Relaxed structures: B2NP

In B2NP, every P atom was replaced by As or Sb. Each began in the structure of B2NP, and the atoms and the lattice relaxed within its symmetry.

B2NP (P3m1), unstable to distortion according to a learned potential, relaxed in r2SCAN+rVV10 (VASP):
{"group": "P3m1", "cell": {"a": 2.817, "c": 19.223}, "sites": [["B", "1a", 0, 0, 0.3475], ["B", "1a", 0, 0, 0.6726], ["B", "1a", 0, 0, 0.9955], ["B", "1b", "1/3", "2/3", 0.2102], ["B", "1b", "1/3", "2/3", 0.496], ["B", "1b", "1/3", "2/3", 0.8323], ["N", "1b", "1/3", "2/3", 0.9947], ["N", "1c", "2/3", "1/3", 0.4938], ["N", "1c", "2/3", "1/3", 0.8318], ["P", "1b", "1/3", "2/3", 0.3149], ["P", "1b", "1/3", "2/3", 0.6452], ["P", "1c", "2/3", "1/3", 0.1655]]}

B2NP (P3m1), unstable to distortion according to a learned potential, relaxed in rev-vdW-DF2 (Quantum ESPRESSO):
{"group": "P3m1", "cell": {"a": 2.75, "c": 20.183}, "sites": [["B", "1a", 0, 0, 0.3497], ["B", "1a", 0, 0, 0.6842], ["B", "1a", 0, 0, 0.9877], ["B", "1b", "1/3", "2/3", 0.2097], ["B", "1b", "1/3", "2/3", 0.5054], ["B", "1b", "1/3", "2/3", 0.8302], ["N", "1b", "1/3", "2/3", 0.987], ["N", "1c", "2/3", "1/3", 0.5051], ["N", "1c", "2/3", "1/3", 0.8297], ["P", "1b", "1/3", "2/3", 0.3055], ["P", "1b", "1/3", "2/3", 0.6497], ["P", "1c", "2/3", "1/3", 0.1562]]}

B2NAs (P3m1), unstable to distortion according to a learned potential, relaxed in r2SCAN+rVV10 (VASP):
{"group": "P3m1", "cell": {"a": 2.574, "c": 25.088}, "sites": [["As", "1b", "1/3", "2/3", 0.2696], ["As", "1b", "1/3", "2/3", 0.6446], ["As", "1c", "2/3", "1/3", 0.119], ["B", "1a", 0, 0, 0.3751], ["B", "1a", 0, 0, 0.7195], ["B", "1a", 0, 0, 0.9827], ["B", "1b", "1/3", "2/3", 0.1861], ["B", "1b", "1/3", "2/3", 0.5063], ["B", "1b", "1/3", "2/3", 0.8535], ["N", "1b", "1/3", "2/3", 0.9831], ["N", "1c", "2/3", "1/3", 0.5066], ["N", "1c", "2/3", "1/3", 0.854]]}

B2NAs (P3m1), unstable to distortion according to a learned potential, relaxed in rev-vdW-DF2 (Quantum ESPRESSO):
{"group": "P3m1", "cell": {"a": 2.591, "c": 25.002}, "sites": [["As", "1b", "1/3", "2/3", 0.2723], ["As", "1b", "1/3", "2/3", 0.6431], ["As", "1c", "2/3", "1/3", 0.1194], ["B", "1a", 0, 0, 0.3761], ["B", "1a", 0, 0, 0.7194], ["B", "1a", 0, 0, 0.9827], ["B", "1b", "1/3", "2/3", 0.1877], ["B", "1b", "1/3", "2/3", 0.5055], ["B", "1b", "1/3", "2/3", 0.8522], ["N", "1b", "1/3", "2/3", 0.9831], ["N", "1c", "2/3", "1/3", 0.5058], ["N", "1c", "2/3", "1/3", 0.8528]]}

B2NSb (P3m1), unstable to distortion according to a learned potential, relaxed in r2SCAN+rVV10 (VASP):
{"group": "P3m1", "cell": {"a": 2.734, "c": 25.694}, "sites": [["B", "1a", 0, 0, 0.3779], ["B", "1a", 0, 0, 0.7219], ["B", "1a", 0, 0, 0.9777], ["B", "1b", "1/3", "2/3", 0.192], ["B", "1b", "1/3", "2/3", 0.5022], ["B", "1b", "1/3", "2/3", 0.8515], ["N", "1b", "1/3", "2/3", 0.9781], ["N", "1c", "2/3", "1/3", 0.5028], ["N", "1c", "2/3", "1/3", 0.852], ["Sb", "1b", "1/3", "2/3", 0.285], ["Sb", "1b", "1/3", "2/3", 0.642], ["Sb", "1c", "2/3", "1/3", 0.1171]]}

B2NSb (P3m1), unstable to distortion according to a learned potential, relaxed in rev-vdW-DF2 (Quantum ESPRESSO):
{"group": "P3m1", "cell": {"a": 2.744, "c": 25.658}, "sites": [["B", "1a", 0, 0, 0.3802], ["B", "1a", 0, 0, 0.7224], ["B", "1a", 0, 0, 0.9775], ["B", "1b", "1/3", "2/3", 0.1921], ["B", "1b", "1/3", "2/3", 0.5023], ["B", "1b", "1/3", "2/3", 0.8509], ["N", "1b", "1/3", "2/3", 0.9779], ["N", "1c", "2/3", "1/3", 0.5028], ["N", "1c", "2/3", "1/3", 0.8514], ["Sb", "1b", "1/3", "2/3", 0.2847], ["Sb", "1b", "1/3", "2/3", 0.6414], ["Sb", "1c", "2/3", "1/3", 0.1164]]}

B2NAs (P3m1), held on the lattice of B2NP, relaxed in r2SCAN+rVV10 (VASP):
{"group": "P3m1", "cell": {"a": 2.817, "c": 19.204}, "sites": [["As", "1b", "1/3", "2/3", 0.3063], ["As", "1b", "1/3", "2/3", 0.6507], ["As", "1c", "2/3", "1/3", 0.1393], ["B", "1a", 0, 0, 0.366], ["B", "1a", 0, 0, 0.6983], ["B", "1a", 0, 0, 0.9792], ["B", "1b", "1/3", "2/3", 0.2013], ["B", "1b", "1/3", "2/3", 0.5086], ["B", "1b", "1/3", "2/3", 0.832], ["N", "1b", "1/3", "2/3", 0.9781], ["N", "1c", "2/3", "1/3", 0.5086], ["N", "1c", "2/3", "1/3", 0.8315]]}

B2NAs (P3m1), held on the lattice of B2NP, relaxed in rev-vdW-DF2 (Quantum ESPRESSO):
{"group": "P3m1", "cell": {"a": 2.75, "c": 20.158}, "sites": [["As", "1b", "1/3", "2/3", 0.2931], ["As", "1b", "1/3", "2/3", 0.6493], ["As", "1c", "2/3", "1/3", 0.1304], ["B", "1a", 0, 0, 0.3642], ["B", "1a", 0, 0, 0.716], ["B", "1a", 0, 0, 0.9824], ["B", "1b", "1/3", "2/3", 0.1933], ["B", "1b", "1/3", "2/3", 0.5021], ["B", "1b", "1/3", "2/3", 0.8417], ["N", "1b", "1/3", "2/3", 0.9819], ["N", "1c", "2/3", "1/3", 0.503], ["N", "1c", "2/3", "1/3", 0.8425]]}
